Crystal record: Cd3IrAu2 (P4/mmm)

This crystal was modelled from Mg3IrAu2 (P4/mmm) by replacing Mg by Cd.

Our DFT code relaxed the cell in r2SCAN, with our DFT code's soft PAW datasets, plane waves to 500 eV, Gaussian smearing of 0.1 eV. A copy was also relaxed with the hybrid HSE06 (our DFT code) and PBEsol (our DFT code).

Computing times, on virtual CPUs of a shared AMD EPYC server
Method | k-points | One run
r2SCAN (our DFT code) | 12×12×4 | 58 s on 1 CPU
PBEsol (our DFT code) | 12×12×4 | 36 s on 1 CPU
r2SCAN+D3(BJ)-ATM (our DFT code) | 12×12×4 | 1.8 min on 1 CPU
rMS-RPBEl (VASP) | 12×12×4 | not given
HSE06 (our DFT code) | 10×10×3 | 49 s on 6 CPUs
One run is the wall time to compute the 6-atom cell from scratch, at fixed geometry with those k-points, plus any analysis of its bands, orbitals and charges, which differs between methods.

The cell's proportions changed by 24% as it relaxed. A machine-learned potential finds that this structure, once disturbed, distorts and gains at least 6 meV per atom. HSE06 tends to make a metal's bands too wide and its moments too large, so a GGA is often nearer to measurement. The density of states is a broadened average over interpolated bands, and can be 20% or more from the value at the Fermi level itself.

The crystal is tetragonal (P4/mmm). Its primitive cell in extended XYZ format, in Å:
6
Lattice="3.1201 0 0 0 3.1201 0 0 0 11.0752" pbc="T T T"
Cd 0 0 0
Cd 0 0 3.836
Cd 0 0 7.239
Ir 1.56 1.56 5.538
Au 1.56 1.56 1.905
Au 1.56 1.56 9.17

Property | Method and value
Formation energy (eV/atom) | r2SCAN gives −0.067, HSE06 gives −0.073, PBEsol gives −0.034
Volume per atom (Å³) | r2SCAN gives 17.97, HSE06 gives 18.04, PBEsol gives 17.44
Bulk modulus (GPa) | HSE06 gives 119, PBEsol gives 137
Density of states at E_F (states/eV per atom) | r2SCAN gives 0.33, HSE06 gives 0.24, PBEsol gives 0.40
Shear modulus (GPa) | PBEsol gives 30
Debye temperature from elasticity (K) | PBEsol gives 186

It has no band gap in r2SCAN. It has none in HSE06 either.

At 0 K, r2SCAN finds no imaginary vibration at the zone centre, though the machine-learned potential MACE-MPA-0 finds it unstable, with imaginary vibration in a supercell of 24 atoms (down to 40i cm⁻¹).